Relaxed structures: IrRhNi2Al4

In IrRhNi2Al4, one Ni atom in 8 was replaced by Fe, Co or Cu. All runs used one cell of 32 atoms, in which the atoms and the lattice relaxed.

IrRhNi2Al4 (P4/mmm), relaxed in PBEsol:
{"group": "P4/mmm", "cell": {"a": 2.937, "c": 11.624}, "sites": [["Al", "2h", 0.5, 0.5, 0.1299], ["Al", "2h", 0.5, 0.5, 0.3679], ["Ir", "1b", 0, 0, 0.5], ["Ni", "2g", 0, 0, 0.2491], ["Rh", "1a", 0, 0, 0]]}

IrRhNi2Al4 (P4/mmm), relaxed in HSE06:
{"group": "P4/mmm", "cell": {"a": 2.936, "c": 11.615}, "sites": [["Al", "2h", 0.5, 0.5, 0.1296], ["Al", "2h", 0.5, 0.5, 0.3682], ["Ir", "1b", 0, 0, 0.5], ["Ni", "2g", 0, 0, 0.249], ["Rh", "1a", 0, 0, 0]]}

IrRhNi2Al4 (P4/mmm), relaxed in HISS:
{"group": "P4/mmm", "cell": {"a": 2.898, "c": 11.801}, "sites": [["Al", "2h", 0.5, 0.5, 0.1299], ["Al", "2h", 0.5, 0.5, 0.3687], ["Ir", "1b", 0, 0, 0.5], ["Ni", "2g", 0, 0, 0.2497], ["Rh", "1a", 0, 0, 0]]}

Fe substituting for Ni in IrRhNi2Al4 (P4/mmm), 1 in 8, spin-polarized, relaxed in PBEsol:
{"group": "I4mm", "cell": {"a": 5.876, "c": 23.176}, "sites": [["Al", "8c", 0.2481, 0.2481, 0.184], ["Al", "8c", 0.2481, 0.2481, 0.0649], ["Al", "8c", 0.2496, 0.2496, 0.435], ["Al", "8c", 0.2496, 0.2496, 0.8161], ["Fe", "2a", 0, 0, 0.1245], ["Ir", "2a", 0, 0, 0.2508], ["Ir", "2a", 0, 0, 0.7496], ["Ir", "4b", 0, 0.5, 0.2504], ["Ni", "2a", 0, 0, 0.375], ["Ni", "2a", 0, 0, 0.6245], ["Ni", "2a", 0, 0, 0.8757], ["Ni", "4b", 0, 0.5, 0.1246], ["Ni", "4b", 0, 0.5, 0.3755], ["Rh", "2a", 0, 0, 0.5004], ["Rh", "2a", 0, 0, 0.9991], ["Rh", "4b", 0, 0.5, 0.4996]]}

Fe substituting for Ni in IrRhNi2Al4 (P4/mmm), 1 in 8, spin-polarized, relaxed in r2SCAN (doubtful):
{"group": "I4mm", "cell": {"a": 5.882, "c": 23.26}, "sites": [["Al", "8c", 0.248, 0.248, 0.1842], ["Al", "8c", 0.2482, 0.2482, 0.0649], ["Al", "8c", 0.2497, 0.2497, 0.4349], ["Al", "8c", 0.2497, 0.2497, 0.816], ["Fe", "2a", 0, 0, 0.1244], ["Ir", "2a", 0, 0, 0.2514], ["Ir", "2a", 0, 0, 0.7496], ["Ir", "4b", 0, 0.5, 0.2505], ["Ni", "2a", 0, 0, 0.3755], ["Ni", "2a", 0, 0, 0.6246], ["Ni", "2a", 0, 0, 0.8752], ["Ni", "4b", 0, 0.5, 0.1246], ["Ni", "4b", 0, 0.5, 0.3755], ["Rh", "2a", 0, 0, 0.5004], ["Rh", "2a", 0, 0, 0.9984], ["Rh", "4b", 0, 0.5, 0.4996]]}

Co substituting for Ni in IrRhNi2Al4 (P4/mmm), 1 in 8, relaxed in PBEsol:
{"group": "I4mm", "cell": {"a": 5.872, "c": 23.204}, "sites": [["Al", "8c", 0.2489, 0.2489, 0.1838], ["Al", "8c", 0.2489, 0.2489, 0.0651], ["Al", "8c", 0.2496, 0.2496, 0.4351], ["Al", "8c", 0.2497, 0.2497, 0.816], ["Co", "2a", 0, 0, 0.1245], ["Ir", "2a", 0, 0, 0.25], ["Ir", "2a", 0, 0, 0.7496], ["Ir", "4b", 0, 0.5, 0.25], ["Ni", "2a", 0, 0, 0.375], ["Ni", "2a", 0, 0, 0.6245], ["Ni", "2a", 0, 0, 0.8759], ["Ni", "4b", 0, 0.5, 0.1246], ["Ni", "4b", 0, 0.5, 0.3755], ["Rh", "2a", 0, 0, 0], ["Rh", "2a", 0, 0, 0.5004], ["Rh", "4b", 0, 0.5, 0]]}

Co substituting for Ni in IrRhNi2Al4 (P4/mmm), 1 in 8, relaxed in r2SCAN:
{"group": "I4mm", "cell": {"a": 5.891, "c": 23.124}, "sites": [["Al", "8c", 0.249, 0.249, 0.0651], ["Al", "8c", 0.2491, 0.2491, 0.1839], ["Al", "8c", 0.2497, 0.2497, 0.4349], ["Al", "8c", 0.2498, 0.2498, 0.816], ["Co", "2a", 0, 0, 0.1246], ["Ir", "2a", 0, 0, 0.25], ["Ir", "2a", 0, 0, 0.7498], ["Ir", "4b", 0, 0.5, 0.2501], ["Ni", "2a", 0, 0, 0.3749], ["Ni", "2a", 0, 0, 0.6246], ["Ni", "2a", 0, 0, 0.8758], ["Ni", "4b", 0, 0.5, 0.1246], ["Ni", "4b", 0, 0.5, 0.3754], ["Rh", "2a", 0, 0, 0], ["Rh", "2a", 0, 0, 0.5002], ["Rh", "4b", 0, 0.5, 0.4999]]}

Cu substituting for Ni in IrRhNi2Al4 (P4/mmm), 1 in 8, relaxed in PBEsol:
{"group": "I4mm", "cell": {"a": 5.876, "c": 23.345}, "sites": [["Al", "8c", 0.2472, 0.2472, 0.5642], ["Al", "8c", 0.2474, 0.2474, 0.6847], ["Al", "8c", 0.2492, 0.2492, 0.9349], ["Al", "8c", 0.2493, 0.2493, 0.3163], ["Cu", "2a", 0, 0, 0.1242], ["Ir", "2a", 0, 0, 0.2504], ["Ir", "2a", 0, 0, 0.7513], ["Ir", "4b", 0, 0.5, 0.2506], ["Ni", "2a", 0, 0, 0.376], ["Ni", "2a", 0, 0, 0.6245], ["Ni", "2a", 0, 0, 0.875], ["Ni", "4b", 0, 0.5, 0.1245], ["Ni", "4b", 0, 0.5, 0.3755], ["Rh", "2a", 0, 0, 0.4987], ["Rh", "2a", 0, 0, 0.9996], ["Rh", "4b", 0, 0.5, 0.4994]]}

Cu substituting for Ni in IrRhNi2Al4 (P4/mmm), 1 in 8, relaxed in r2SCAN:
{"group": "I4mm", "cell": {"a": 5.886, "c": 23.346}, "sites": [["Al", "8c", 0.2473, 0.2473, 0.5642], ["Al", "8c", 0.2475, 0.2475, 0.6848], ["Al", "8c", 0.2492, 0.2492, 0.9348], ["Al", "8c", 0.2493, 0.2493, 0.3162], ["Cu", "2a", 0, 0, 0.1242], ["Ir", "2a", 0, 0, 0.2505], ["Ir", "2a", 0, 0, 0.7512], ["Ir", "4b", 0, 0.5, 0.2506], ["Ni", "2a", 0, 0, 0.376], ["Ni", "2a", 0, 0, 0.6246], ["Ni", "2a", 0, 0, 0.875], ["Ni", "4b", 0, 0.5, 0.1245], ["Ni", "4b", 0, 0.5, 0.3754], ["Rh", "2a", 0, 0, 0.4988], ["Rh", "2a", 0, 0, 0.9995], ["Rh", "4b", 0, 0.5, 0.4994]]}

Cu substituting for Ni in IrRhNi2Al4 (P4/mmm), 1 in 8, relaxed in HSE06:
{"group": "I4mm", "cell": {"a": 5.858, "c": 23.506}, "sites": [["Al", "8c", 0.2465, 0.2465, 0.5637], ["Al", "8c", 0.2468, 0.2468, 0.6853], ["Al", "8c", 0.2492, 0.2492, 0.3163], ["Al", "8c", 0.2492, 0.2492, 0.9349], ["Cu", "2a", 0, 0, 0.1241], ["Ir", "2a", 0, 0, 0.251], ["Ir", "2a", 0, 0, 0.7523], ["Ir", "4b", 0, 0.5, 0.2515], ["Ni", "2a", 0, 0, 0.3758], ["Ni", "2a", 0, 0, 0.6244], ["Ni", "2a", 0, 0, 0.8752], ["Ni", "4b", 0, 0.5, 0.1244], ["Ni", "4b", 0, 0.5, 0.3755], ["Rh", "2a", 0, 0, 0.4977], ["Rh", "2a", 0, 0, 0.9988], ["Rh", "4b", 0, 0.5, 0.4986]]}

Cu substituting for Ni in IrRhNi2Al4 (P4/mmm), 1 in 8, relaxed in HISS:
{"group": "I4mm", "cell": {"a": 5.83, "c": 23.473}, "sites": [["Al", "8c", 0.2464, 0.2464, 0.5637], ["Al", "8c", 0.2466, 0.2466, 0.6854], ["Al", "8c", 0.2492, 0.2492, 0.3164], ["Al", "8c", 0.2492, 0.2492, 0.9348], ["Cu", "2a", 0, 0, 0.1243], ["Ir", "2a", 0, 0, 0.2512], ["Ir", "2a", 0, 0, 0.7525], ["Ir", "4b", 0, 0.5, 0.2516], ["Ni", "2a", 0, 0, 0.3756], ["Ni", "2a", 0, 0, 0.6245], ["Ni", "2a", 0, 0, 0.8752], ["Ni", "4b", 0, 0.5, 0.1245], ["Ni", "4b", 0, 0.5, 0.3754], ["Rh", "2a", 0, 0, 0.4975], ["Rh", "2a", 0, 0, 0.9987], ["Rh", "4b", 0, 0.5, 0.4984]]}
